Relaxed structures: Sr2CrN3

Films of Sr2CrN3 with (001) faces were cut to different thicknesses. Each has the bulk's composition, and bare surfaces. The in-plane lattice was held at the bulk's, and all atoms relaxed.

Sr2CrN3 (P-1), relaxed in HSE06:
{"group": "P-1", "cell": {"a": 5.722, "b": 5.937, "c": 6.624, "alpha": 72.87, "beta": 67.83, "gamma": 64.21}, "sites": [["Cr", "2i", 0.3624, 0.0569, 0.6814], ["N", "2i", 0.1326, 0.3516, 0.7372], ["N", "2i", 0.3106, 0.9156, 0.4928], ["N", "2i", 0.4016, 0.8389, 0.9073], ["Sr", "2i", 0.0847, 0.1847, 0.1698], ["Sr", "2i", 0.3407, 0.5567, 0.3039]]}

The (001) surface of Sr2CrN3 (P-1), 6.0 Å film, relaxed in HSE06:
12
Lattice="5.9361 -0.0181 0 -2.4704 5.1605 0 0 0 17.967" pbc="T T F"
N 0.039 2.059 6.588
Sr -0.713 4.425 7.098
N 4.055 0.093 7.64
Cr 5.298 1.278 7.877
Sr 2.204 2.8 7.854
N 0.812 0.722 8.967
N 4.611 2.59 9
Sr 3.218 0.512 10.113
Cr 0.124 2.034 10.09
N 1.367 3.219 10.327
Sr 3.666 4.048 10.869
N -0.553 1.271 11.379

The (001) surface of Sr2CrN3 (P-1), 6.0 Å film, relaxed in PBEsol:
12
Lattice="5.9092 0.0001 0 -2.4435 5.1063 0 0 0 17.967" pbc="T T F"
N 0.06 2.039 6.575
Sr -0.71 4.375 7.098
N 4.009 0.094 7.645
Cr 5.274 1.273 7.876
Sr 2.202 2.776 7.857
N 0.814 0.702 8.971
N 4.594 2.596 8.996
Sr 3.206 0.523 10.11
Cr 0.134 2.026 10.091
N 1.4 3.204 10.321
Sr 3.674 4.03 10.869
N -0.561 1.259 11.392

The (001) surface of Sr2CrN3 (P-1), 6.0 Å film, relaxed in r2SCAN:
12
Lattice="5.9526 -0.0083 0 -2.4687 5.1595 0 0 0 17.967" pbc="T T F"
N 0.062 2.058 6.57
Sr -0.714 4.431 7.073
N 4.05 0.103 7.634
Cr 5.314 1.286 7.868
Sr 2.22 2.807 7.851
N 0.81 0.712 8.971
N 4.633 2.611 8.996
Sr 3.224 0.516 10.116
Cr 0.129 2.037 10.099
N 1.393 3.221 10.333
Sr 3.689 4.051 10.894
N -0.572 1.274 11.397

The (001) surface of Sr2CrN3 (P-1), 6.0 Å film, relaxed in r2SCAN+rVV10:
12
Lattice="5.9304 0.0013 0 -2.4513 5.1246 0 0 0 17.967" pbc="T T F"
N 0.077 2.031 6.567
Sr -0.711 4.408 7.06
N 4.023 0.113 7.634
Cr 5.296 1.285 7.868
Sr 2.222 2.793 7.855
N 0.803 0.696 8.977
N 4.625 2.615 8.99
Sr 3.206 0.519 10.112
Cr 0.132 2.027 10.099
N 1.406 3.199 10.333
Sr 3.688 4.029 10.907
N -0.579 1.279 11.4

The (001) surface of Sr2CrN3 (P-1), 12.1 Å film, relaxed in HSE06:
24
Lattice="5.9361 -0.0181 0 -2.4704 5.1605 0 0 0 24.004" pbc="T T F"
N 0.071 2.058 6.569
Sr -0.707 4.454 7.058
N 4.041 0.115 7.617
Cr 5.291 1.296 7.848
Sr 2.217 2.837 7.896
N 0.765 0.736 8.981
N 4.646 2.653 8.959
Cr 0.082 2.053 10.057
Sr 3.165 0.5 10.178
N 1.364 3.143 10.409
Sr 3.786 4.091 10.975
N -0.642 1.408 11.427
N 2.085 0.092 12.577
Sr 1.123 2.551 13.029
N 3.545 3.499 13.595
Sr 4.214 0.982 13.826
Cr -1.109 4.607 13.947
N 0.678 0.764 15.023
N 0.263 3.989 15.045
Sr 2.692 3.805 16.108
Cr 2.088 0.186 16.156
N 3.339 1.367 16.387
Sr -0.32 2.206 16.946
N -1.098 4.603 17.435

The (001) surface of Sr2CrN3 (P-1), 12.1 Å film, relaxed in PBEsol:
24
Lattice="5.9092 0.0001 0 -2.4435 5.1063 0 0 0 24.004" pbc="T T F"
N 0.085 2.035 6.568
Sr -0.707 4.399 7.072
N 3.996 0.107 7.633
Cr 5.262 1.285 7.858
Sr 2.209 2.803 7.907
N 0.769 0.713 8.991
N 4.622 2.652 8.966
Cr 0.091 2.04 10.069
Sr 3.148 0.51 10.19
N 1.392 3.126 10.423
Sr 3.778 4.066 10.974
N -0.643 1.395 11.455
N 2.084 0.096 12.549
Sr 1.129 2.531 13.03
N 3.515 3.471 13.581
Sr 4.202 0.981 13.814
Cr -1.093 4.558 13.935
N 0.673 0.777 15.013
N 0.285 3.946 15.038
Cr 2.088 0.206 16.146
Sr 2.698 3.794 16.097
N 3.355 1.384 16.371
Sr -0.295 2.198 16.932
N -1.087 4.562 17.436

The (001) surface of Sr2CrN3 (P-1), 12.1 Å film, relaxed in r2SCAN:
24
Lattice="5.9526 -0.0083 0 -2.4687 5.1595 0 0 0 24.004" pbc="T T F"
N 0.095 2.049 6.539
Sr -0.707 4.456 7.024
N 4.038 0.119 7.602
Cr 5.307 1.299 7.827
Sr 2.232 2.838 7.879
N 4.668 2.67 8.941
N 0.766 0.723 8.973
Cr 0.089 2.055 10.052
Sr 3.17 0.504 10.175
N 1.392 3.144 10.404
Sr 3.802 4.095 10.971
N -0.651 1.412 11.436
N 2.101 0.091 12.568
Sr 1.131 2.56 13.033
N 3.542 3.511 13.6
Sr 4.232 0.991 13.829
Cr -1.108 4.608 13.952
N 0.684 0.78 15.031
N 0.266 3.984 15.063
Sr 2.702 3.817 16.125
Cr 2.095 0.196 16.177
N 3.364 1.376 16.402
Sr -0.312 2.206 16.98
N -1.114 4.614 17.465

The (001) surface of Sr2CrN3 (P-1), 12.1 Å film, relaxed in r2SCAN+rVV10:
24
Lattice="5.9304 0.0013 0 -2.4513 5.1246 0 0 0 24.004" pbc="T T F"
N 0.11 2.02 6.541
Sr -0.704 4.429 7.017
N 4.013 0.125 7.608
Cr 5.29 1.294 7.832
Sr 2.234 2.819 7.888
N -1.27 2.67 8.94
N 0.761 0.706 8.983
Cr 0.093 2.042 10.055
Sr 3.154 0.505 10.178
N 1.404 3.12 10.407
Sr 3.795 4.07 10.976
N -0.653 1.41 11.44
N 2.1 0.086 12.564
Sr 1.131 2.553 13.028
N 3.522 3.503 13.597
Sr 4.223 0.993 13.826
Cr -1.097 4.579 13.949
N 0.686 0.791 15.021
N 0.266 3.951 15.064
Sr 2.692 3.804 16.117
Cr 2.088 0.204 16.172
N 3.365 1.372 16.396
Sr -0.301 2.192 16.987
N -1.114 4.601 17.463

The (001) surface of Sr2CrN3 (P-1), 18.1 Å film, relaxed in HSE06:
36
Lattice="5.9361 -0.0181 0 -2.4704 5.1605 0 0 0 30.0411" pbc="T T F"
N 0.077 2.059 6.559
Sr -0.702 4.457 7.049
N 4.045 0.117 7.606
Cr 5.295 1.298 7.838
Sr 2.222 2.839 7.883
N 4.651 2.656 8.947
N 0.767 0.738 8.973
Cr 0.087 2.058 10.047
Sr 3.172 0.508 10.171
N 1.37 3.147 10.392
Sr 3.79 4.099 10.956
N -0.635 1.42 11.423
N 2.109 0.082 12.558
Sr 1.128 2.584 13.011
N 3.527 3.524 13.578
Sr 4.232 1.011 13.837
Cr -1.12 4.621 13.922
N 0.715 0.827 14.978
N 0.215 4.003 15.063
Cr 2.05 0.209 16.119
Sr 2.634 3.801 16.204
N 3.339 1.288 16.463
Sr -0.198 2.246 17.03
N -1.179 4.748 17.483
N 1.565 3.41 18.618
Sr 3.075 0.713 19.086
N -0.44 1.683 19.649
Sr 3.694 4.304 19.87
Cr 0.842 2.772 19.994
N 2.215 2.156 21.094
N 0.162 4.092 21.068
Sr 4.644 1.973 22.159
Cr 1.571 3.514 22.203
N 2.821 4.695 22.435
Sr 1.632 0.373 22.992
N 0.853 2.772 23.482

The (001) surface of Sr2CrN3 (P-1), 18.1 Å film, relaxed in PBEsol:
36
Lattice="5.9092 0.0001 0 -2.4435 5.1063 0 0 0 30.0411" pbc="T T F"
N 0.091 2.036 6.57
Sr -0.7 4.399 7.076
N 4.004 0.106 7.634
Cr 5.269 1.285 7.86
Sr 2.215 2.803 7.906
N 0.774 0.715 8.993
N 4.627 2.651 8.966
Cr 0.097 2.042 10.071
Sr 3.156 0.516 10.194
N 1.397 3.129 10.418
Sr 3.783 4.071 10.966
N -0.634 1.402 11.461
N 2.102 0.086 12.543
Sr 1.131 2.559 13.025
N 3.501 3.486 13.573
Sr 4.215 1.004 13.836
Cr -1.106 4.567 13.92
N 0.7 0.832 14.98
N 0.241 3.958 15.061
Cr 2.047 0.222 16.121
Sr 2.635 3.786 16.206
N 3.348 1.303 16.468
Sr -0.191 2.231 17.016
N -1.162 4.703 17.498
N 1.574 3.388 18.58
Sr 3.067 0.719 19.075
N -0.457 1.66 19.623
Sr 3.693 4.274 19.847
Cr 0.844 2.747 19.97
N 0.166 4.075 21.048
N 2.223 2.139 21.075
Sr 4.634 1.987 22.135
Cr 1.581 3.504 22.181
N 2.845 4.683 22.407
Sr 1.641 0.391 22.965
N 0.849 2.754 23.472

The (001) surface of Sr2CrN3 (P-1), 18.1 Å film, relaxed in r2SCAN:
36
Lattice="5.9526 -0.0083 0 -2.4687 5.1595 0 0 0 30.0411" pbc="T T F"
N 0.1 2.048 6.517
Sr -0.702 4.455 7.004
N 4.044 0.118 7.578
Cr 5.312 1.298 7.805
Sr 2.237 2.836 7.854
N -1.281 2.677 8.918
N 0.77 0.723 8.952
Cr 0.094 2.057 10.03
Sr 3.178 0.509 10.155
N 1.398 3.145 10.376
Sr 3.807 4.099 10.94
N -0.643 1.42 11.419
N 2.122 0.078 12.538
Sr 1.136 2.589 13.004
N 3.527 3.531 13.572
Sr 4.248 1.015 13.828
Cr -1.119 4.619 13.915
N 0.718 0.838 14.975
N 0.222 3.997 15.066
Cr 2.059 0.216 16.127
Sr 2.645 3.811 16.214
N 3.366 1.296 16.469
Sr -0.195 2.245 17.037
N -1.182 4.756 17.503
N 1.583 3.415 18.622
Sr 3.086 0.728 19.101
N -0.457 1.69 19.665
Sr 3.715 4.318 19.886
Cr 0.846 2.778 20.011
N 2.221 2.157 21.123
N 0.171 4.112 21.089
Sr 4.656 1.991 22.188
Cr 1.581 3.529 22.236
N 2.849 4.708 22.463
Sr 1.642 0.38 23.037
N 0.841 2.787 23.525

The (001) surface of Sr2CrN3 (P-1), 18.1 Å film, relaxed in r2SCAN+rVV10:
36
Lattice="5.9304 0.0013 0 -2.4513 5.1246 0 0 0 30.0411" pbc="T T F"
N 0.114 2.021 6.526
Sr -0.699 4.431 7.004
N 4.018 0.127 7.592
Cr 5.295 1.295 7.817
Sr 2.239 2.819 7.869
N -1.266 2.671 8.923
N 0.765 0.707 8.968
Cr 0.098 2.045 10.04
Sr 3.161 0.511 10.165
N 1.409 3.123 10.386
Sr 3.799 4.074 10.951
N -0.645 1.418 11.429
N 2.119 0.075 12.54
Sr 1.135 2.58 13.006
N 3.508 3.519 13.576
Sr 4.238 1.013 13.83
Cr -1.109 4.588 13.917
N 0.719 0.845 14.973
N 0.226 3.963 15.068
Cr 2.053 0.22 16.124
Sr 2.637 3.795 16.211
N 3.367 1.29 16.465
Sr -0.19 2.227 17.035
N -1.174 4.733 17.502
N 1.59 3.39 18.612
Sr 3.076 0.734 19.09
N -0.465 1.684 19.655
Sr 3.714 4.298 19.876
Cr 0.847 2.762 20.001
N 2.211 2.136 21.118
N 0.179 4.1 21.073
Sr 4.636 1.989 22.173
Cr 1.58 3.513 22.224
N 2.857 4.682 22.449
Sr 1.643 0.376 23.038
N 0.83 2.786 23.515
